Crystal record: Be3Pb4S3Se4 (R3m)

Be3Pb4S3Se4 was modelled from Mg3Pb4S3Se4 (R3m; itself made from PbSe by substitution) by replacing Mg by Be.

Method
The geometry is from PBEsol (VASP, 450 eV cutoff) under symmetry constraints. Single-point runs followed with the hybrid HSE06 (VASP) and r2SCAN (VASP).

Computing times, on virtual CPUs of a shared Intel Xeon server
Method | k-points | One run
PBEsol (VASP) | 7×7×7 | 3.3 min on 6 CPUs
r2SCAN (VASP) | 7×7×7 | 6.4 min on 12 CPUs
HSE06 (VASP) | 4×4×4 | 37 min on 16 CPUs
One run is the wall time to compute the 14-atom cell from scratch, at fixed geometry with those k-points, plus any analysis of its bands, orbitals and charges, which differs between methods.

An atom moved by 1.0 Å as the cell relaxed, so its bonds may not be those that it was built with. The cell's proportions changed by 40% as it relaxed. A machine-learned potential finds that this structure, once disturbed, distorts and gains at least 85 meV per atom. Spin-orbit coupling is left out of the properties listed below, though the crystal holds Pb. The formation energy's elemental references include the S8 molecule.

Structure
The crystal is trigonal (R3m). Its primitive cell in extended XYZ format, in Å:
14
Lattice="-1.8328 0 -3.1744 -1.8328 0 3.1744 1.8328 30.1465 1.0581" pbc="T T T"
Be -1.833 29.27 1.058
Be -1.833 15.805 1.058
Be 0 12.522 0
S 0 29.129 2.116
S 0 15.714 2.116
S -1.833 12.4 1.058
Se -1.833 23.916 1.058
Se 0 18.903 0
Se 0 7.189 0
Se -1.833 2.164 -1.058
Pb 0 25.643 0
Pb 0 20.633 2.116
Pb -1.833 8.917 -1.058
Pb -1.833 3.895 1.058

Be has 3 S at 2.12 Å; Pb has 3 Se at 2.73 Å.

Properties
Property | Method and value
Band gap (eV) | PBEsol gives 0.05, HSE06 gives 0.56, r2SCAN gives 0.19
Formation energy (eV/atom) | PBEsol gives −0.414
Volume per atom (Å³) | PBEsol gives 25.06

The machine-learned potential SevenNet-0 has no result, as it relaxes the crystal to another structure.